Co5Pd (Cm)

The starting structure is that of Co (P6_3/mmc), with 1/6 of the Co replaced by Pd in one ordered arrangement.

How was it computed?
PBEsol: plane-wave DFT, gave the structure
r2SCAN: meta-GGA DFT, at the PBEsol geometry

Computing times, on virtual CPUs of a shared Intel Xeon (Granite Rapids) server
Method | k-points | One run
PBEsol | 16×16×7 | 1.8 min on 16 CPUs
r2SCAN | 16×16×7 | 2.4 min on 12 CPUs
One run is the wall time to compute the 6-atom cell from scratch, at fixed geometry with those k-points, plus any analysis of its bands, orbitals and charges, which differs between methods.

The density of states is a broadened average over interpolated bands, and can be 20% or more from the value at the Fermi level itself. The spins were started parallel.

Where are the atoms?
The crystal is monoclinic (Cm). Its primitive cell in JSON:
{"lattice_angstrom": [[0.0, -2.5357, 0.0], [-4.608, 1.2678, -0.0067], [1.5468, 0.0, -5.7443]], "species": ["Co", "Co", "Co", "Co", "Co", "Pd"], "fractional": [[0.4694, 0.9389, 0.2024], [0.8114, 0.6229, 0.854], [0.5238, 0.0477, 0.7929], [0.1395, 0.2791, 0.5354], [0.8644, 0.7288, 0.4804], [0.1913, 0.3826, 0.1349]]}

What does the calculation predict?
Property | Method and value
Formation energy (eV/atom) | PBEsol gives 0.056
Spin moment per atom (μB) | PBEsol gives 1.44, r2SCAN gives 1.57
Volume per atom (Å³) | PBEsol gives 11.19
Density of states at E_F (states/eV per atom) | PBEsol gives 0.86, r2SCAN gives 0.77

It has no band gap in PBEsol, and the states at the Fermi level are mainly Co d.

What is known of its stability?
In PBEsol it is unstable against its elements.